Relaxed structures: YNi4Al

Biaxial strain was applied to YNi4Al in the (10-10) plane. Positive strain is tensile. The atoms and the rest of the lattice relaxed, so that the only stress is the imposed one.

YNi4Al (P-6m2), -1% biaxial strain in the (10-10) plane, relaxed in PBE (VASP):
{"group": "Amm2", "cell": {"a": 3.826, "b": 5.013, "c": 8.849}, "sites": [["Al", "2a", 0, 0, 0.6677], ["Ni", "2a", 0, 0, 0.333], ["Ni", "2b", 0.5, 0, 0.4979], ["Ni", "4e", 0.5, 0.2466, 0.2512], ["Y", "2a", 0, 0, 0.9991]]}

YNi4Al (P-6m2), +1% biaxial strain in the (10-10) plane, relaxed in PBE (VASP):
{"group": "Amm2", "cell": {"a": 3.904, "b": 5.114, "c": 8.695}, "sites": [["Al", "2a", 0, 0, 0.3345], ["Ni", "2a", 0, 0, 0.6661], ["Ni", "2b", 0.5, 0, 0.5023], ["Ni", "4e", 0.5, 0.2468, 0.749], ["Y", "2a", 0, 0, 0.9991]]}

YNi4Al (P-6m2), +2% biaxial strain in the (10-10) plane, relaxed in PBE (VASP):
{"group": "Amm2", "cell": {"a": 3.942, "b": 5.165, "c": 8.623}, "sites": [["Al", "2a", 0, 0, 0.3358], ["Ni", "2a", 0, 0, 0.6654], ["Ni", "2b", 0.5, 0, 0.5023], ["Ni", "4e", 0.5, 0.2468, 0.7491], ["Y", "2a", 0, 0, 0.9983]]}

YNi4Al (P-6m2), +2% biaxial strain in the (10-10) plane, other dimensions held, relaxed in PBE (VASP):
{"group": "Amm2", "cell": {"a": 3.942, "b": 5.165, "c": 8.771}, "sites": [["Al", "2a", 0, 0, 0.3346], ["Ni", "2a", 0, 0, 0.6659], ["Ni", "2b", 0.5, 0, 0.5024], ["Ni", "4e", 0.5, 0.2466, 0.749], ["Y", "2a", 0, 0, 0.999]]}
